Relaxed structures: HfZrV2N4

In HfZrV2N4, every V atom was replaced by Al, Ti, Mo or Ta. Each began in the structure of HfZrV2N4, and the atoms and the lattice relaxed within its symmetry.

HfZrV2N4 (R3m), relaxed in PBEsol (VASP):
{"group": "R3m", "cell": {"a": 3.067, "c": 29.502}, "sites": [["Hf", "3a", 0, 0, 0.2453], ["N", "3a", 0, 0, 0.1256], ["N", "3a", 0, 0, 0.3839], ["N", "3a", 0, 0, 0.623], ["N", "3a", 0, 0, 0.8681], ["V", "3a", 0, 0, 0.496], ["V", "3a", 0, 0, 0.7539], ["Zr", "3a", 0, 0, 0.0041]]}

HfZrAl2N4 (R3m), relaxed in PBEsol (VASP):
{"group": "R3m", "cell": {"a": 3.039, "c": 30.258}, "sites": [["Al", "3a", 0, 0, 0.247], ["Al", "3a", 0, 0, 0.5037], ["Hf", "3a", 0, 0, 0.7519], ["N", "3a", 0, 0, 0.1319], ["N", "3a", 0, 0, 0.3776], ["N", "3a", 0, 0, 0.6155], ["N", "3a", 0, 0, 0.8737], ["Zr", "3a", 0, 0, 0.9987]]}

HfZrTi2N4 (R3m), relaxed in r2SCAN (VASP):
{"group": "R3m", "cell": {"a": 3.118, "c": 30.472}, "sites": [["Hf", "3a", 0, 0, 0.2471], ["N", "3a", 0, 0, 0.1254], ["N", "3a", 0, 0, 0.3808], ["N", "3a", 0, 0, 0.6226], ["N", "3a", 0, 0, 0.8715], ["Ti", "3a", 0, 0, 0.4971], ["Ti", "3a", 0, 0, 0.753], ["Zr", "3a", 0, 0, 0.0025]]}

HfZrTi2N4 (R3m), relaxed in PBEsol (VASP):
{"group": "R3m", "cell": {"a": 3.096, "c": 30.248}, "sites": [["Hf", "3a", 0, 0, 0.753], ["N", "3a", 0, 0, 0.1292], ["N", "3a", 0, 0, 0.377], ["N", "3a", 0, 0, 0.619], ["N", "3a", 0, 0, 0.8747], ["Ti", "3a", 0, 0, 0.2469], ["Ti", "3a", 0, 0, 0.5029], ["Zr", "3a", 0, 0, 0.9974]]}

HfZrMo2N4 (R3m), unstable to distortion according to a learned potential, relaxed in PBEsol (VASP):
{"group": "R3m", "cell": {"a": 3.146, "c": 29.993}, "sites": [["Hf", "3a", 0, 0, 0.2463], ["Mo", "3a", 0, 0, 0.5002], ["Mo", "3a", 0, 0, 0.7493], ["N", "3a", 0, 0, 0.1255], ["N", "3a", 0, 0, 0.3798], ["N", "3a", 0, 0, 0.6234], ["N", "3a", 0, 0, 0.8723], ["Zr", "3a", 0, 0, 0.0032]]}

HfZrTa2N4 (R3m), unstable to distortion according to a learned potential, relaxed in PBEsol (VASP):
{"group": "R3m", "cell": {"a": 3.152, "c": 30.696}, "sites": [["Hf", "3a", 0, 0, 0.2484], ["N", "3a", 0, 0, 0.1252], ["N", "3a", 0, 0, 0.3794], ["N", "3a", 0, 0, 0.6229], ["N", "3a", 0, 0, 0.8726], ["Ta", "3a", 0, 0, 0.4988], ["Ta", "3a", 0, 0, 0.7514], ["Zr", "3a", 0, 0, 0.0012]]}

HfZrTa2N4 (R3m), held on the lattice of HfZrV2N4, relaxed in r2SCAN (VASP):
{"group": "R3m", "cell": {"a": 3.092, "c": 29.684}, "sites": [["Hf", "3a", 0, 0, 0.7516], ["N", "3a", 0, 0, 0.127], ["N", "3a", 0, 0, 0.377], ["N", "3a", 0, 0, 0.621], ["N", "3a", 0, 0, 0.8749], ["Ta", "3a", 0, 0, 0.2486], ["Ta", "3a", 0, 0, 0.5011], ["Zr", "3a", 0, 0, 0.9989]]}

HfZrTa2N4 (R3m), held on the lattice of HfZrV2N4, relaxed in PBEsol (VASP):
{"group": "R3m", "cell": {"a": 3.067, "c": 29.501}, "sites": [["Hf", "3a", 0, 0, 0.7514], ["N", "3a", 0, 0, 0.1271], ["N", "3a", 0, 0, 0.3766], ["N", "3a", 0, 0, 0.6213], ["N", "3a", 0, 0, 0.8748], ["Ta", "3a", 0, 0, 0.2488], ["Ta", "3a", 0, 0, 0.501], ["Zr", "3a", 0, 0, 0.9989]]}
